Relaxed structures: In2GaAlSb4

One point defect at a time was put into In2GaAlSb4: Sb-on-Ga antisite; In vacancy (site 2 of 2). The perfect cell has 32 atoms. Its lattice was held, and the atoms relaxed.

A neutral Sb-on-Ga antisite in In2GaAlSb4 (P3m1), 32-atom cell, relaxed in PBE (VASP):
{"group": "P3m1", "cell": {"a": 9.062, "c": 14.96}, "sites": [["Al", "1b", "1/3", "2/3", 0.4941], ["Al", "3d", 0.336, 0.168, 0.4951], ["Ga", "3d", 0.0029, 0.5015, 0.2587], ["In", "1a", 0, 0, 0.749], ["In", "1b", "1/3", "2/3", 0.0076], ["In", "3d", 0.0004, 0.5002, 0.7439], ["In", "3d", 0.339, 0.1695, 0.0043], ["Sb", "1a", 0, 0, 0.2506], ["Sb", "1a", 0, 0, 0.4469], ["Sb", "1a", 0, 0, 0.9409], ["Sb", "1b", "1/3", "2/3", 0.1997], ["Sb", "1b", "1/3", "2/3", 0.6738], ["Sb", "3d", 0, 0.5, 0.4389], ["Sb", "3d", 0.0028, 0.5014, 0.9344], ["Sb", "3d", 0.3318, 0.1659, 0.6755], ["Sb", "3d", 0.3642, 0.1821, 0.1951]]}

A neutral In vacancy (site 2 of 2) in In2GaAlSb4 (P3m1), 32-atom cell, relaxed in PBE (VASP):
{"group": "P3m1", "cell": {"a": 9.062, "c": 14.96}, "sites": [["Al", "1a", 0, 0, 0.493], ["Al", "3d", 0.0002, 0.5001, 0.4942], ["Ga", "1c", "2/3", "1/3", 0.2516], ["Ga", "3d", 0.1621, 0.3242, 0.2515], ["In", "1c", "2/3", "1/3", 0.7475], ["In", "3d", 0.0134, 0.5067, 0.0008], ["In", "3d", 0.1651, 0.3302, 0.7559], ["Sb", "1a", 0, 0, 0.1807], ["Sb", "1a", 0, 0, 0.6739], ["Sb", "1c", "2/3", "1/3", 0.436], ["Sb", "1c", "2/3", "1/3", 0.9385], ["Sb", "3d", 0.0021, 0.5011, 0.196], ["Sb", "3d", 0.0037, 0.5018, 0.6768], ["Sb", "3d", 0.1405, 0.281, 0.9464], ["Sb", "3d", 0.1663, 0.3326, 0.4358]]}
